Relaxed structures: TaTiNb2Cu4

Hydrostatic pressure was applied to TaTiNb2Cu4. The atoms and the lattice relaxed at each pressure.

TaTiNb2Cu4 (P4mm), unstable to distortion according to a learned potential, relaxed in r2SCAN (VASP):
{"group": "P4mm", "cell": {"a": 3.189, "c": 11.683}, "sites": [["Cu", "1a", 0, 0, 0.4487], ["Cu", "1a", 0, 0, 0.9481], ["Cu", "1b", 0.5, 0.5, 0.0531], ["Cu", "1b", 0.5, 0.5, 0.5549], ["Nb", "1b", 0.5, 0.5, 0.3233], ["Nb", "1b", 0.5, 0.5, 0.8214], ["Ta", "1a", 0, 0, 0.1779], ["Ti", "1a", 0, 0, 0.6725]]}

TaTiNb2Cu4 (P4mm), unstable to distortion according to a learned potential, relaxed in PBEsol (VASP):
{"group": "P4mm", "cell": {"a": 3.179, "c": 11.536}, "sites": [["Cu", "1a", 0, 0, 0.4485], ["Cu", "1a", 0, 0, 0.9471], ["Cu", "1b", 0.5, 0.5, 0.0531], ["Cu", "1b", 0.5, 0.5, 0.5557], ["Nb", "1b", 0.5, 0.5, 0.3227], ["Nb", "1b", 0.5, 0.5, 0.8206], ["Ta", "1a", 0, 0, 0.1786], ["Ti", "1a", 0, 0, 0.6738]]}

TaTiNb2Cu4 (P4mm), unstable to distortion according to a learned potential, relaxed in vdW-DF2 (SIESTA):
{"group": "P4mm", "cell": {"a": 3.296, "c": 11.841}, "sites": [["Cu", "1a", 0, 0, 0.4472], ["Cu", "1a", 0, 0, 0.9458], ["Cu", "1b", 0.5, 0.5, 0.0541], ["Cu", "1b", 0.5, 0.5, 0.5568], ["Nb", "1b", 0.5, 0.5, 0.319], ["Nb", "1b", 0.5, 0.5, 0.8188], ["Ta", "1a", 0, 0, 0.1816], ["Ti", "1a", 0, 0, 0.6766]]}

TaTiNb2Cu4 (P4mm), at 4 GPa, relaxed in r2SCAN (VASP):
{"group": "P4mm", "cell": {"a": 3.161, "c": 11.622}, "sites": [["Cu", "1a", 0, 0, 0.4495], ["Cu", "1a", 0, 0, 0.948], ["Cu", "1b", 0.5, 0.5, 0.0525], ["Cu", "1b", 0.5, 0.5, 0.5552], ["Nb", "1b", 0.5, 0.5, 0.324], ["Nb", "1b", 0.5, 0.5, 0.8211], ["Ta", "1a", 0, 0, 0.1773], ["Ti", "1a", 0, 0, 0.6724]]}

TaTiNb2Cu4 (P4mm), at 4 GPa, relaxed in PBEsol (VASP):
{"group": "P4mm", "cell": {"a": 3.151, "c": 11.482}, "sites": [["Cu", "1a", 0, 0, 0.4493], ["Cu", "1a", 0, 0, 0.9469], ["Cu", "1b", 0.5, 0.5, 0.0524], ["Cu", "1b", 0.5, 0.5, 0.5559], ["Nb", "1b", 0.5, 0.5, 0.3235], ["Nb", "1b", 0.5, 0.5, 0.8203], ["Ta", "1a", 0, 0, 0.178], ["Ti", "1a", 0, 0, 0.6736]]}

TaTiNb2Cu4 (P4mm), at 4 GPa, relaxed in vdW-DF2 (SIESTA):
{"group": "P4mm", "cell": {"a": 3.259, "c": 11.769}, "sites": [["Cu", "1a", 0, 0, 0.4483], ["Cu", "1a", 0, 0, 0.9461], ["Cu", "1b", 0.5, 0.5, 0.0533], ["Cu", "1b", 0.5, 0.5, 0.557], ["Nb", "1b", 0.5, 0.5, 0.3204], ["Nb", "1b", 0.5, 0.5, 0.8186], ["Ta", "1a", 0, 0, 0.1806], ["Ti", "1a", 0, 0, 0.6757]]}

TaTiNb2Cu4 (P4mm), at 8 GPa, relaxed in r2SCAN (VASP):
{"group": "P4mm", "cell": {"a": 3.138, "c": 11.559}, "sites": [["Cu", "1a", 0, 0, 0.4501], ["Cu", "1a", 0, 0, 0.9478], ["Cu", "1b", 0.5, 0.5, 0.0519], ["Cu", "1b", 0.5, 0.5, 0.5555], ["Nb", "1b", 0.5, 0.5, 0.3246], ["Nb", "1b", 0.5, 0.5, 0.8207], ["Ta", "1a", 0, 0, 0.177], ["Ti", "1a", 0, 0, 0.6724]]}

TaTiNb2Cu4 (P4mm), at 8 GPa, relaxed in PBEsol (VASP):
{"group": "P4mm", "cell": {"a": 3.126, "c": 11.439}, "sites": [["Cu", "1a", 0, 0, 0.45], ["Cu", "1a", 0, 0, 0.9468], ["Cu", "1b", 0.5, 0.5, 0.0518], ["Cu", "1b", 0.5, 0.5, 0.5562], ["Nb", "1b", 0.5, 0.5, 0.3243], ["Nb", "1b", 0.5, 0.5, 0.82], ["Ta", "1a", 0, 0, 0.1775], ["Ti", "1a", 0, 0, 0.6735]]}

TaTiNb2Cu4 (P4mm), at 8 GPa, relaxed in vdW-DF2 (SIESTA):
{"group": "P4mm", "cell": {"a": 3.229, "c": 11.703}, "sites": [["Cu", "1a", 0, 0, 0.4489], ["Cu", "1a", 0, 0, 0.946], ["Cu", "1b", 0.5, 0.5, 0.0528], ["Cu", "1b", 0.5, 0.5, 0.5572], ["Nb", "1b", 0.5, 0.5, 0.3215], ["Nb", "1b", 0.5, 0.5, 0.8185], ["Ta", "1a", 0, 0, 0.18], ["Ti", "1a", 0, 0, 0.6751]]}

TaTiNb2Cu4 (P4mm), at 16 GPa, relaxed in r2SCAN (VASP):
{"group": "P4mm", "cell": {"a": 2.716, "c": 14.732}, "sites": [["Cu", "1a", 0, 0, 0.4559], ["Cu", "1a", 0, 0, 0.9481], ["Cu", "1b", 0.5, 0.5, 0.0469], ["Cu", "1b", 0.5, 0.5, 0.5542], ["Nb", "1b", 0.5, 0.5, 0.3277], ["Nb", "1b", 0.5, 0.5, 0.8192], ["Ta", "1a", 0, 0, 0.1736], ["Ti", "1a", 0, 0, 0.6743]]}

TaTiNb2Cu4 (P4mm), at 16 GPa, relaxed in PBEsol (VASP):
{"group": "P4mm", "cell": {"a": 2.687, "c": 14.762}, "sites": [["Cu", "1a", 0, 0, 0.4551], ["Cu", "1a", 0, 0, 0.9471], ["Cu", "1b", 0.5, 0.5, 0.0477], ["Cu", "1b", 0.5, 0.5, 0.5549], ["Nb", "1b", 0.5, 0.5, 0.3274], ["Nb", "1b", 0.5, 0.5, 0.8187], ["Ta", "1a", 0, 0, 0.1743], ["Ti", "1a", 0, 0, 0.6747]]}

TaTiNb2Cu4 (P4mm), at 16 GPa, relaxed in vdW-DF2 (SIESTA):
{"group": "P4mm", "cell": {"a": 2.767, "c": 15.186}, "sites": [["Cu", "1a", 0, 0, 0.4547], ["Cu", "1a", 0, 0, 0.9468], ["Cu", "1b", 0.5, 0.5, 0.0486], ["Cu", "1b", 0.5, 0.5, 0.5558], ["Nb", "1b", 0.5, 0.5, 0.326], ["Nb", "1b", 0.5, 0.5, 0.8173], ["Ta", "1a", 0, 0, 0.1753], ["Ti", "1a", 0, 0, 0.6757]]}
